Relaxed structures: Pd2PtSn2

Films of Pd2PtSn2 with (100) faces were cut to different thicknesses. Each has the bulk's composition, and bare surfaces. Indices refer to the conventional cell of the ordered crystal (Cmc21). The in-plane lattice was held at the bulk's, and all atoms relaxed.

Pd2PtSn2 (Cmc21), relaxed in PBEsol:
{"group": "Cmc2_1", "cell": {"a": 4.312, "b": 14.539, "c": 5.56}, "sites": [["Pd", "4a", 0, 0.0331, 0.4984], ["Pd", "4a", 0, 0.1623, 0.9316], ["Pt", "4a", 0, 0.3645, 0.7711], ["Sn", "4a", 0, 0.2175, 0.4606], ["Sn", "4a", 0, 0.4415, 0.2899]]}

Pd2PtSn2 (Cmc21), relaxed in r2SCAN+D3(BJ)-ATM:
{"group": "Cmc2_1", "cell": {"a": 4.29, "b": 14.57, "c": 5.654}, "sites": [["Pd", "4a", 0, 0.0336, 0.5038], ["Pd", "4a", 0, 0.1623, 0.9227], ["Pt", "4a", 0, 0.3628, 0.7669], ["Sn", "4a", 0, 0.2171, 0.4615], ["Sn", "4a", 0, 0.4441, 0.2968]]}

The (100) surface of Pd2PtSn2 (Cmc21), 4.3 Å film, relaxed in r2SCAN:
20
Lattice="14.6302 0 0 0 5.7402 0 0 0 15.156" pbc="T T F"
Sn 9.527 1.193 5.713
Sn 5.103 4.063 5.713
Pd 7.325 2.642 6.293
Pd 7.305 5.513 6.293
Pt 1.366 1.201 6.882
Sn 13.254 1.21 6.881
Sn 1.376 4.08 6.881
Pt 13.264 4.071 6.882
Pd 3.651 2.642 7.58
Pd 10.966 2.642 7.576
Pd 3.664 5.512 7.576
Pd 10.979 5.512 7.58
Sn 5.939 1.21 8.275
Pt 8.681 1.201 8.274
Pt 5.949 4.071 8.274
Sn 8.691 4.08 8.275
Pd 0.01 2.642 8.863
Pd 14.62 5.513 8.863
Sn 2.212 1.193 9.443
Sn 12.418 4.063 9.443

The (100) surface of Pd2PtSn2 (Cmc21), 4.3 Å film, relaxed in PBEsol:
20
Lattice="14.5386 0 0 0 5.5596 0 0 0 15.156" pbc="T T F"
Sn 9.476 1.165 5.695
Sn 5.063 3.945 5.695
Pd 7.27 2.555 6.292
Pd 7.269 5.335 6.292
Pt 1.362 1.165 6.861
Sn 13.167 1.166 6.856
Sn 1.371 3.946 6.856
Pt 13.176 3.945 6.861
Pd 3.634 2.557 7.578
Pd 10.903 2.557 7.578
Pd 3.636 5.337 7.578
Pd 10.905 5.337 7.578
Sn 5.898 1.166 8.3
Pt 8.631 1.165 8.295
Pt 5.907 3.945 8.295
Sn 8.64 3.946 8.3
Pd 0 2.555 8.864
Pd 0 5.335 8.864
Sn 2.206 1.165 9.461
Sn 12.332 3.945 9.461

The (100) surface of Pd2PtSn2 (Cmc21), 4.3 Å film, relaxed in r2SCAN+D3(BJ)-ATM:
20
Lattice="14.5701 0 0 0 5.6551 0 0 0 15.156" pbc="T T F"
Sn 9.488 1.178 5.707
Sn 5.082 4.006 5.707
Pd 7.292 2.602 6.302
Pd 7.278 5.43 6.302
Sn 13.201 1.189 6.847
Sn 1.369 4.017 6.847
Pt 1.364 1.183 6.856
Pt 13.206 4.01 6.856
Pd 3.636 2.604 7.58
Pd 10.921 2.604 7.576
Pd 3.649 5.431 7.576
Pd 10.934 5.431 7.58
Sn 5.916 1.189 8.309
Pt 8.649 1.183 8.3
Pt 5.921 4.01 8.3
Sn 8.654 4.017 8.309
Pd 0.007 2.602 8.854
Pd 14.563 5.43 8.854
Sn 2.203 1.178 9.449
Sn 12.367 4.006 9.449

The (100) surface of Pd2PtSn2 (Cmc21), 6.5 Å film, relaxed in r2SCAN:
30
Lattice="14.6302 0 0 0 5.7402 0 0 0 17.3119" pbc="T T F"
Sn 13.645 1.768 6.218
Sn 0.985 4.638 6.218
Pt 1.858 2.018 6.455
Sn 4.398 2.865 6.497
Pt 12.772 4.888 6.455
Sn 10.233 5.735 6.497
Pd 7.061 2.315 6.725
Pd 7.569 5.185 6.725
Pd 4.286 0.057 6.949
Pd 10.344 2.927 6.949
Sn 2.354 0.709 8.656
Sn 6.215 0.792 8.656
Pd 12.026 0.947 8.656
Pt 9.051 1.028 8.656
Pd 0.039 2.273 8.656
Sn 12.277 3.579 8.656
Sn 8.415 3.662 8.656
Pd 2.604 3.817 8.656
Pt 5.579 3.898 8.656
Pd 14.591 5.143 8.656
Pd 4.286 0.057 10.363
Pd 10.344 2.927 10.363
Pd 7.061 2.315 10.587
Pd 7.569 5.185 10.587
Sn 4.398 2.865 10.815
Sn 10.233 5.735 10.815
Pt 1.858 2.018 10.857
Pt 12.772 4.888 10.857
Sn 13.645 1.768 11.094
Sn 0.985 4.638 11.094

The (100) surface of Pd2PtSn2 (Cmc21), 6.5 Å film, relaxed in PBEsol:
30
Lattice="14.5386 0 0 0 5.5596 0 0 0 17.3119" pbc="T T F"
Sn 13.49 1.791 6.232
Sn 1.049 4.571 6.232
Pt 1.819 1.892 6.394
Sn 4.397 2.737 6.439
Pt 12.719 4.672 6.394
Sn 10.141 5.517 6.439
Pd 7.133 2.306 6.759
Pd 7.405 5.086 6.759
Pd 10.343 2.744 6.88
Pd 4.195 5.524 6.88
Sn 2.383 0.736 8.656
Sn 6.051 0.866 8.656
Pd 11.979 0.866 8.656
Pt 9.031 0.972 8.656
Pd 0.046 2.225 8.656
Sn 12.156 3.516 8.656
Pd 2.56 3.646 8.656
Sn 8.488 3.645 8.656
Pt 5.508 3.752 8.656
Pd 14.492 5.004 8.656
Pd 10.343 2.744 10.432
Pd 4.195 5.524 10.432
Pd 7.133 2.306 10.553
Pd 7.405 5.086 10.553
Pt 1.819 1.892 10.918
Sn 4.397 2.737 10.873
Pt 12.719 4.672 10.918
Sn 10.141 5.517 10.873
Sn 13.49 1.791 11.08
Sn 1.049 4.571 11.08

The (100) surface of Pd2PtSn2 (Cmc21), 6.5 Å film, relaxed in r2SCAN+D3(BJ)-ATM:
30
Lattice="14.5701 0 0 0 5.6551 0 0 0 17.3119" pbc="T T F"
Sn 13.543 1.81 6.216
Sn 1.027 4.638 6.216
Pt 1.826 1.953 6.427
Pt 12.744 4.781 6.427
Sn 4.376 2.82 6.468
Sn 10.194 5.648 6.468
Pd 7.055 2.278 6.711
Pd 7.515 5.106 6.711
Pd 4.268 0.031 6.92
Pd 10.302 2.859 6.92
Sn 2.374 0.722 8.656
Sn 6.172 0.796 8.656
Pd 11.984 0.908 8.656
Pt 9.022 0.984 8.656
Pd 0.032 2.246 8.656
Sn 12.196 3.55 8.656
Sn 8.398 3.623 8.656
Pd 2.586 3.735 8.656
Pt 5.548 3.812 8.656
Pd 14.538 5.074 8.656
Pd 4.268 0.031 10.392
Pd 10.302 2.859 10.392
Pd 7.055 2.278 10.601
Pd 7.515 5.106 10.601
Sn 4.376 2.82 10.844
Sn 10.194 5.648 10.844
Pt 1.826 1.953 10.885
Pt 12.744 4.781 10.885
Sn 13.543 1.81 11.096
Sn 1.027 4.638 11.096

The (100) surface of Pd2PtSn2 (Cmc21), 8.6 Å film, relaxed in r2SCAN:
40
Lattice="14.6302 0 0 0 5.7402 0 0 0 19.4679" pbc="T T F"
Sn 13.655 1.367 6.384
Sn 0.975 4.237 6.384
Sn 10.474 0.165 6.456
Sn 4.156 3.035 6.456
Pd 6.871 2.74 6.604
Pd 7.759 5.61 6.604
Pd 4.776 0.43 6.664
Pt 1.763 1.491 6.742
Pd 9.855 3.3 6.664
Pt 12.868 4.361 6.742
Sn 6.468 1.098 8.601
Pt 9.298 1.332 8.616
Sn 8.162 3.968 8.601
Pt 5.332 4.202 8.616
Sn 3.066 0.226 8.689
Pd 12.199 0.486 8.733
Pd 14.257 2.703 8.727
Sn 11.565 3.096 8.689
Pd 2.431 3.356 8.733
Pd 0.373 5.573 8.727
Pd 4.884 0.486 10.735
Pd 6.942 2.703 10.741
Pd 9.746 3.356 10.735
Pd 7.688 5.573 10.741
Sn 10.381 0.226 10.779
Sn 4.249 3.096 10.779
Sn 13.783 1.098 10.867
Pt 1.983 1.332 10.852
Sn 0.847 3.968 10.867
Pt 12.648 4.202 10.852
Pt 9.078 1.491 12.725
Pt 5.553 4.361 12.725
Pd 12.091 0.43 12.804
Pd 2.539 3.3 12.804
Pd 14.186 2.74 12.864
Pd 0.444 5.61 12.864
Sn 3.159 0.165 13.011
Sn 11.471 3.035 13.011
Sn 6.34 1.367 13.084
Sn 8.29 4.237 13.084

The (100) surface of Pd2PtSn2 (Cmc21), 8.6 Å film, relaxed in PBEsol:
40
Lattice="14.5386 0 0 0 5.5596 0 0 0 19.4679" pbc="T T F"
Sn 13.52 1.393 6.337
Sn 1.018 4.173 6.337
Sn 10.368 0.187 6.404
Sn 4.171 2.967 6.404
Pd 4.757 0.327 6.622
Pd 6.886 2.68 6.593
Pd 9.781 3.107 6.622
Pd 7.652 5.46 6.593
Pt 1.737 1.437 6.685
Pt 12.801 4.217 6.685
Sn 6.346 1.126 8.616
Pt 9.175 1.23 8.645
Sn 8.193 3.906 8.616
Pt 5.364 4.01 8.645
Sn 3.058 0.235 8.65
Pd 12.078 0.406 8.721
Pd 14.207 2.636 8.694
Sn 11.481 3.015 8.65
Pd 2.461 3.185 8.721
Pd 0.332 5.416 8.694
Pd 4.808 0.406 10.747
Pd 9.73 3.185 10.747
Sn 10.327 0.235 10.818
Pt 1.906 1.23 10.823
Pd 6.937 2.636 10.774
Sn 4.211 3.015 10.818
Pt 12.633 4.01 10.823
Pd 7.601 5.416 10.774
Sn 13.615 1.126 10.852
Sn 0.923 3.906 10.852
Pd 12.027 0.327 12.846
Pt 9.007 1.437 12.783
Pd 2.512 3.107 12.846
Pt 5.532 4.217 12.783
Pd 14.155 2.68 12.875
Pd 0.383 5.46 12.875
Sn 3.099 0.187 13.064
Sn 6.251 1.393 13.131
Sn 11.44 2.967 13.064
Sn 8.288 4.173 13.131

The (100) surface of Pd2PtSn2 (Cmc21), 8.6 Å film, relaxed in r2SCAN+D3(BJ)-ATM:
40
Lattice="14.5701 0 0 0 5.6551 0 0 0 19.4679" pbc="T T F"
Sn 10.421 0.181 6.42
Sn 13.574 1.385 6.367
Sn 4.15 3.009 6.42
Sn 0.996 4.212 6.367
Pd 4.748 0.387 6.64
Pd 6.866 2.712 6.585
Pd 9.822 3.214 6.64
Pd 7.704 5.54 6.585
Pt 1.749 1.456 6.714
Pt 12.821 4.283 6.714
Sn 6.404 1.108 8.595
Pt 9.232 1.28 8.622
Sn 8.166 3.935 8.595
Pt 5.338 4.107 8.622
Sn 3.056 0.231 8.677
Pd 12.131 0.455 8.729
Pd 14.212 2.664 8.728
Sn 11.514 3.059 8.677
Pd 2.439 3.283 8.729
Pd 0.358 5.491 8.728
Pd 4.846 0.455 10.739
Pd 6.927 2.664 10.74
Pd 9.724 3.283 10.739
Pd 7.643 5.491 10.74
Sn 10.341 0.231 10.791
Pt 1.947 1.28 10.846
Sn 4.229 3.059 10.791
Pt 12.623 4.107 10.846
Sn 13.689 1.108 10.873
Sn 0.881 3.935 10.873
Pd 12.033 0.387 12.828
Pt 9.034 1.456 12.754
Pd 2.537 3.214 12.828
Pt 5.536 4.283 12.754
Pd 14.152 2.712 12.883
Pd 0.419 5.54 12.883
Sn 3.135 0.181 13.048
Sn 11.435 3.009 13.048
Sn 6.289 1.385 13.101
Sn 8.281 4.212 13.101
